Mg2Rh6C (Fm-3m)

The starting structure is a calculated one from the Alexandria database (agm005745853).

How was it computed?
Structure relaxed by r2SCAN in our DFT code. Relaxed separately: the hybrid HSE06 (our DFT code) and PBEsol (our DFT code).

Computing times, on virtual CPUs of a shared AMD EPYC server
Method | k-points | One run
r2SCAN (our DFT code) | 8×8×8 | 36 s on 1 CPU
PBEsol (our DFT code) | 8×8×8 | 19 s on 1 CPU
SCAN+rVV10 (VASP) | 8×8×8 | not given
SCAN (VASP) | 8×8×8 | not given
HSE12 (our DFT code) | 8×8×8 | 39 s on 8 CPUs
HSE06 (our DFT code) | 8×8×8 | 38 s on 8 CPUs
One run is the wall time to compute the 9-atom cell from scratch, at fixed geometry with those k-points, plus any analysis of its bands, orbitals and charges, which differs between methods.

The formation energy's elemental references include diamond-cubic C. The resistivity is only the part that phonons cause in a perfect, ordered crystal, by the Boltzmann equation with harmonic phonons and no thermal expansion. In tests, half of 74 compounds measured 1.1 to 2 times r2SCAN's value, or 1.2 to 2.1 times PBEsol's, in part from their defects. A quarter measured more, carbides often several times as much, and a few about a third less than was computed. HSE06 tends to make a metal's bands too wide and its moments too large, so a GGA is often nearer to measurement.

Where are the atoms?
data_Mg2Rh6C
_symmetry_space_group_name_H-M 'Fm-3m'
_symmetry_Int_Tables_number 225
_cell_length_a 7.86
_cell_length_b 7.86
_cell_length_c 7.86
_cell_angle_alpha 90
_cell_angle_beta 90
_cell_angle_gamma 90
loop_
_atom_site_label
_atom_site_fract_x
_atom_site_fract_y
_atom_site_fract_z
C1 0 0 0
Mg1 0.25 0.25 0.25
Rh1 0 0 0.2568

What is known of its stability?
At 0 K, r2SCAN finds no imaginary vibration in a supercell of 72 atoms.

What does the calculation predict?
Property | r2SCAN | HSE06 | PBEsol
Formation energy (eV/atom) | −0.299 | −0.393 | −0.269
Volume per atom (Å³) | 13.49 | 13.29 | 13.30
Resistivity from phonons at 300 K (mean over directions), in μΩ cm | 15.9 | n/a | 14.0
Bulk modulus (GPa) | n/a | n/a | 216

It has no band gap in r2SCAN, and the states at the Fermi level are mainly Rh d. It has none in HSE12 or HSE06 either.